Ag3TlGa2Se6 (I-4)

Ag3TlGa2Se6 was built from Ag3InGa2Se6 (I-4) by replacing In by Tl.

Method
Structure relaxed by HSE06 in a DFT program. Relaxed separately: r2SCAN and the machine-learned potential PET-MAD-S 1.6.

Computing times, on virtual CPUs of a shared AMD EPYC server
Method | k-points | One run
HSE06 | 4×4×4 | 2.2 min on 16 CPUs
r2SCAN | 4×4×4 | 2.7 min on 2 CPUs
r2SCAN+D3(BJ) | 4×4×4 | 2.7 min on 2 CPUs
PET-MAD-S 1.6 | n/a | 1.5 s on 1 CPU
One run is the wall time to compute the 24-atom cell from scratch, at fixed geometry with those k-points, plus any analysis of its bands, orbitals and charges, which differs between methods.

Spin-orbit coupling is left out of the properties listed below, though the crystal holds Tl.

Structure
data_Ag3TlGa2Se6
_symmetry_space_group_name_H-M 'I-4'
_symmetry_Int_Tables_number 82
_cell_length_a 6.079
_cell_length_b 6.079
_cell_length_c 34.409
_cell_angle_alpha 90
_cell_angle_beta 90
_cell_angle_gamma 90
loop_
_atom_site_label
_atom_site_fract_x
_atom_site_fract_y
_atom_site_fract_z
Ga1 0 0 0.5
Ga2 0.5 0 0.25
Ga3 0 0.5 0.0796
Se1 0.2487 0.2834 0.0396
Se2 0.2355 0.2691 0.3809
Se3 0.2707 0.2363 0.2101
Ag1 0 0 0
Ag2 0 0.5 0.25
Ag3 0 0 0.3366
Ag4 0.5 0 0.0791
Tl1 0 0 0.1657

Stability
At 0 K, PET-MAD-S 1.6 finds no imaginary vibration at the zone centre.

Properties
Property | Method and value
Band gap (eV) | HSE06 gives 0.86, r2SCAN gives 0.30
Formation energy (eV/atom) | HSE06 gives −0.476, r2SCAN gives −0.443, PET-MAD-S 1.6 gives −0.447
Volume per atom (Å³) | HSE06 gives 26.49, r2SCAN gives 26.31, PET-MAD-S 1.6 gives 26.24
Bulk modulus (GPa) | PET-MAD-S 1.6 gives 51
Harmonic-mean electron mass (m_e) | r2SCAN gives 0.053
Harmonic-mean hole mass (m_e) | r2SCAN gives 0.14

In HSE06 the gap is direct. PBEsol in a DFT program disagrees on the band gap, giving 0.00 eV.